Computed properties of HBiSe2O6 (Cmc21)

The starting structure is a calculated one from the Materials Cloud three-dimensional crystals database, as copied in the data set Massive Atomic Diversity.

Structure relaxed by rVV10 in our DFT code. Also run on that structure: the hybrid HSE06+D3(BJ) (VASP).

Computing times, on virtual CPUs of a shared Intel Xeon server
Method | k-points | One run
rVV10 (our DFT code) | 5×5×1 | 69 s on 1 CPU
r2SCAN+D3(BJ) (our DFT code) | 5×5×1 | 55 s on 1 CPU
HSE12 (VASP) | 4×4×1 | not given
HSE06+D3(BJ) (VASP) | 4×4×1 | not given
One run is the wall time to compute the 20-atom cell from scratch, at fixed geometry with those k-points, plus any analysis of its bands, orbitals and charges, which differs between methods. Semilocal runs correct the energies, forces and stresses of HSE12 (VASP) and HSE06+D3(BJ) (VASP) for a coarse k-mesh, and a single run's time leaves them out.

Spin-orbit coupling is left out of the properties listed below, though the crystal holds Bi. The HSE06+D3(BJ) k-mesh is coarse, which can put its gap about 0.05 eV off. The geometry comes from the rVV10 functional, which tends to make lattice constants too large, by up to about 3%. A review of the runs doubts the band gap and harmonic-mean electron mass from r2SCAN+D3(BJ) (our DFT code), as this method may have relaxed the cell to another structure than the given one.

The crystal is orthorhombic (Cmc21). Its primitive cell in extended XYZ format, in Å:
20
Lattice="2.8896 -3.3931 0 2.8896 3.3931 0 0 0 17.4718" pbc="T T T"
H 2.89 -1.696 13.557
H 2.89 1.696 4.821
O 2.89 -1.075 8.958
O 2.89 1.075 0.222
O 2.89 -0.715 13.537
O 2.89 0.715 4.801
O 4.217 -1.004 15.885
O 1.562 1.004 7.149
O 1.562 -1.004 15.885
O 4.217 1.004 7.149
O 4.232 -0.642 1.728
O 1.548 0.642 10.464
O 1.548 -0.642 1.728
O 4.232 0.642 10.464
Se 2.89 -0.437 10.655
Se 2.89 0.437 1.919
Se 2.89 -0.085 15.279
Se 2.89 0.085 6.543
Bi 2.89 -3.289 8.754
Bi 2.89 3.289 0.018

At 0 K, rVV10 finds a vibration that is very soft or unstable.

Property | Method and value
Band gap (eV) | rVV10 gives 3.42, HSE06+D3(BJ) gives 4.87
Formation energy (eV/atom) | rVV10 gives −0.997
Volume per atom (Å³) | rVV10 gives 17.13
Harmonic-mean electron mass (m_e) | rVV10 gives 0.855, HSE06+D3(BJ) gives 0.857

In rVV10 the gap is indirect; the valence edge is mainly O p; the conduction edge is mainly Bi p and Se p. r2SCAN+D3(BJ) in our DFT code disagrees on the harmonic-mean electron mass, giving 2.034 m_e.